Relaxed structures: CaGe2P2

Sheets with different numbers of (0001) layers were taken from layered CaGe2P2, stacked as in the bulk. Indices refer to the conventional cell of the ordered crystal (R-3m). Each sheet stands free in vacuum, and its atoms and in-plane lattice relaxed.

CaGe2P2 (R-3m), relaxed in rVV10 (our DFT code):
{"group": "R-3m", "cell": {"a": 3.876, "c": 25.263}, "sites": [["Ca", "3a", 0, 0, 0], ["Ge", "6c", 0, 0, 0.2113], ["P", "6c", 0, 0, 0.4075]]}

CaGe2P2 (R-3m), relaxed in LDA (GPAW):
{"group": "R-3m", "cell": {"a": 3.771, "c": 23.849}, "sites": [["Ca", "3a", 0, 0, 0], ["Ge", "6c", 0, 0, 0.2071], ["P", "6c", 0, 0, 0.4106]]}

A sheet of CaGe2P2 (R-3m), 1 layer, relaxed in r2SCAN+rVV10 (our DFT code):
5
Lattice="3.7143 0 0 -1.8571 3.2166 0 0 0 19.1668" pbc="T T F"
Ge 1.857 1.072 6.429
P 0 2.144 7.664
Ca 0 0 9.583
P 1.857 1.072 11.503
Ge 0 2.144 12.738

A sheet of CaGe2P2 (R-3m), 1 layer, relaxed in rVV10 (our DFT code):
5
Lattice="3.7838 0 0 -1.8919 3.2768 0 0 0 19.1668" pbc="T T F"
Ge 1.892 1.092 6.407
P 0 2.185 7.673
Ca 0 0 9.583
P 1.892 1.092 11.493
Ge 0 2.185 12.76

A sheet of CaGe2P2 (R-3m), 1 layer, relaxed in LDA (GPAW):
5
Lattice="3.6629 0 0 -1.8315 3.1722 0 0 0 19.1668" pbc="T T F"
Ge 1.831 1.057 6.459
P 0 2.115 7.699
Ca 0 0 9.583
P 1.831 1.057 11.468
Ge 0 2.115 12.708

A sheet of CaGe2P2 (R-3m), 2 layers, relaxed in r2SCAN+rVV10 (our DFT code):
10
Lattice="3.765 0 0 -1.8825 3.2606 0 0 0 27.5861" pbc="T T F"
Ge 1.883 1.087 6.577
P 0 2.174 7.802
Ca 0 0 9.698
P 1.883 1.087 11.6
Ge 0 2.174 12.78
Ge 0 0 14.806
P 1.883 1.087 15.986
Ca 0 2.174 17.888
P 0 0 19.784
Ge 1.883 1.087 21.009

A sheet of CaGe2P2 (R-3m), 2 layers, relaxed in rVV10 (our DFT code):
10
Lattice="3.8322 0 0 -1.9161 3.3188 0 0 0 27.5861" pbc="T T F"
Ge 1.916 1.106 6.39
P 0 2.213 7.648
Ca 0 0 9.537
P 1.916 1.106 11.431
Ge 0 2.213 12.651
Ge 0 0 14.935
P 1.916 1.106 16.156
Ca 0 2.213 18.049
P 0 0 19.938
Ge 1.916 1.106 21.196

A sheet of CaGe2P2 (R-3m), 2 layers, relaxed in LDA (GPAW):
10
Lattice="3.7199 0 0 -1.86 3.2216 0 0 0 27.5861" pbc="T T F"
Ge 1.86 1.074 6.692
P 0 2.148 7.917
Ca 0 0 9.77
P 1.86 1.074 11.64
Ge 0 2.148 12.821
Ge 0 0 14.765
P 1.86 1.074 15.946
Ca 0 2.148 17.816
P 0 0 19.669
Ge 1.86 1.074 20.894
